Relaxed structures: BaSnZrTiO6

Biaxial strain was applied to BaSnZrTiO6 in the (001) plane. Positive strain is tensile. Indices refer to the conventional cell of the ordered crystal (P4mm). The atoms and the rest of the lattice relaxed, so that the only stress is the imposed one.

BaSnZrTiO6 (P4mm), unstable to distortion according to a learned potential, relaxed in r2SCAN (VASP):
{"group": "P4mm", "cell": {"a": 3.982, "c": 8.845}, "sites": [["Ba", "1a", 0, 0, 0.5048], ["O", "1b", 0.5, 0.5, 0.0148], ["O", "1b", 0.5, 0.5, 0.5703], ["O", "2c", 0, 0.5, 0.3015], ["O", "2c", 0, 0.5, 0.7986], ["Sn", "1a", 0, 0, 0.9603], ["Ti", "1b", 0.5, 0.5, 0.7709], ["Zr", "1b", 0.5, 0.5, 0.2387]]}

BaSnZrTiO6 (P4mm), unstable to distortion according to a learned potential, relaxed in PBEsol (VASP):
{"group": "P4mm", "cell": {"a": 3.972, "c": 8.666}, "sites": [["Ba", "1a", 0, 0, 0.508], ["O", "1b", 0.5, 0.5, 0.0149], ["O", "1b", 0.5, 0.5, 0.5635], ["O", "2c", 0, 0.5, 0.3038], ["O", "2c", 0, 0.5, 0.7952], ["Sn", "1a", 0, 0, 0.9634], ["Ti", "1b", 0.5, 0.5, 0.7687], ["Zr", "1b", 0.5, 0.5, 0.2436]]}

BaSnZrTiO6 (P4mm), -0.75% biaxial strain in the (001) plane, relaxed in r2SCAN (VASP):
{"group": "P4mm", "cell": {"a": 3.951, "c": 8.978}, "sites": [["Ba", "1a", 0, 0, 0.5027], ["O", "1b", 0.5, 0.5, 0.0148], ["O", "1b", 0.5, 0.5, 0.5734], ["O", "2c", 0, 0.5, 0.3013], ["O", "2c", 0, 0.5, 0.8003], ["Sn", "1a", 0, 0, 0.96], ["Ti", "1b", 0.5, 0.5, 0.7707], ["Zr", "1b", 0.5, 0.5, 0.2353]]}

BaSnZrTiO6 (P4mm), -0.75% biaxial strain in the (001) plane, relaxed in PBEsol (VASP):
{"group": "P4mm", "cell": {"a": 3.943, "c": 8.807}, "sites": [["Ba", "1a", 0, 0, 0.5057], ["O", "1b", 0.5, 0.5, 0.015], ["O", "1b", 0.5, 0.5, 0.5672], ["O", "2c", 0, 0.5, 0.3038], ["O", "2c", 0, 0.5, 0.797], ["Sn", "1a", 0, 0, 0.9624], ["Ti", "1b", 0.5, 0.5, 0.7686], ["Zr", "1b", 0.5, 0.5, 0.2397]]}

BaSnZrTiO6 (P4mm), -1.5% biaxial strain in the (001) plane, relaxed in r2SCAN (VASP):
{"group": "P4mm", "cell": {"a": 3.922, "c": 9.108}, "sites": [["Ba", "1a", 0, 0, 0.5006], ["O", "1b", 0.5, 0.5, 0.0148], ["O", "1b", 0.5, 0.5, 0.5762], ["O", "2c", 0, 0.5, 0.301], ["O", "2c", 0, 0.5, 0.8019], ["Sn", "1a", 0, 0, 0.9599], ["Ti", "1b", 0.5, 0.5, 0.7705], ["Zr", "1b", 0.5, 0.5, 0.2322]]}

BaSnZrTiO6 (P4mm), -1.5% biaxial strain in the (001) plane, relaxed in PBEsol (VASP):
{"group": "P4mm", "cell": {"a": 3.913, "c": 8.951}, "sites": [["Ba", "1a", 0, 0, 0.5032], ["O", "1b", 0.5, 0.5, 0.015], ["O", "1b", 0.5, 0.5, 0.5707], ["O", "2c", 0, 0.5, 0.3035], ["O", "2c", 0, 0.5, 0.7989], ["Sn", "1a", 0, 0, 0.9618], ["Ti", "1b", 0.5, 0.5, 0.7684], ["Zr", "1b", 0.5, 0.5, 0.236]]}

BaSnZrTiO6 (P4mm), -2.25% biaxial strain in the (001) plane, relaxed in r2SCAN (VASP):
{"group": "P4mm", "cell": {"a": 3.892, "c": 9.235}, "sites": [["Ba", "1a", 0, 0, 0.4984], ["O", "1b", 0.5, 0.5, 0.015], ["O", "1b", 0.5, 0.5, 0.5785], ["O", "2c", 0, 0.5, 0.3007], ["O", "2c", 0, 0.5, 0.8036], ["Sn", "1a", 0, 0, 0.96], ["Ti", "1b", 0.5, 0.5, 0.77], ["Zr", "1b", 0.5, 0.5, 0.2296]]}

BaSnZrTiO6 (P4mm), -2.25% biaxial strain in the (001) plane, relaxed in PBEsol (VASP):
{"group": "P4mm", "cell": {"a": 3.883, "c": 9.093}, "sites": [["Ba", "1a", 0, 0, 0.5006], ["O", "1b", 0.5, 0.5, 0.0152], ["O", "1b", 0.5, 0.5, 0.5737], ["O", "2c", 0, 0.5, 0.3031], ["O", "2c", 0, 0.5, 0.8009], ["Sn", "1a", 0, 0, 0.9616], ["Ti", "1b", 0.5, 0.5, 0.7681], ["Zr", "1b", 0.5, 0.5, 0.2327]]}

BaSnZrTiO6 (P4mm), -2.25% biaxial strain in the (001) plane, other dimensions held, relaxed in r2SCAN (VASP):
{"group": "P4mm", "cell": {"a": 3.892, "c": 8.847}, "sites": [["Ba", "1a", 0, 0, 0.5073], ["O", "1b", 0.5, 0.5, 0.0123], ["O", "1b", 0.5, 0.5, 0.5679], ["O", "2c", 0, 0.5, 0.3035], ["O", "2c", 0, 0.5, 0.7984], ["Sn", "1a", 0, 0, 0.9638], ["Ti", "1b", 0.5, 0.5, 0.7683], ["Zr", "1b", 0.5, 0.5, 0.2365]]}

BaSnZrTiO6 (P4mm), -2.25% biaxial strain in the (001) plane, other dimensions held, relaxed in PBEsol (VASP):
{"group": "P4mm", "cell": {"a": 3.883, "c": 8.663}, "sites": [["Ba", "1a", 0, 0, 0.5106], ["O", "1b", 0.5, 0.5, 0.0124], ["O", "1b", 0.5, 0.5, 0.5611], ["O", "2c", 0, 0.5, 0.3059], ["O", "2c", 0, 0.5, 0.7949], ["Sn", "1a", 0, 0, 0.9669], ["Ti", "1b", 0.5, 0.5, 0.7661], ["Zr", "1b", 0.5, 0.5, 0.2412]]}
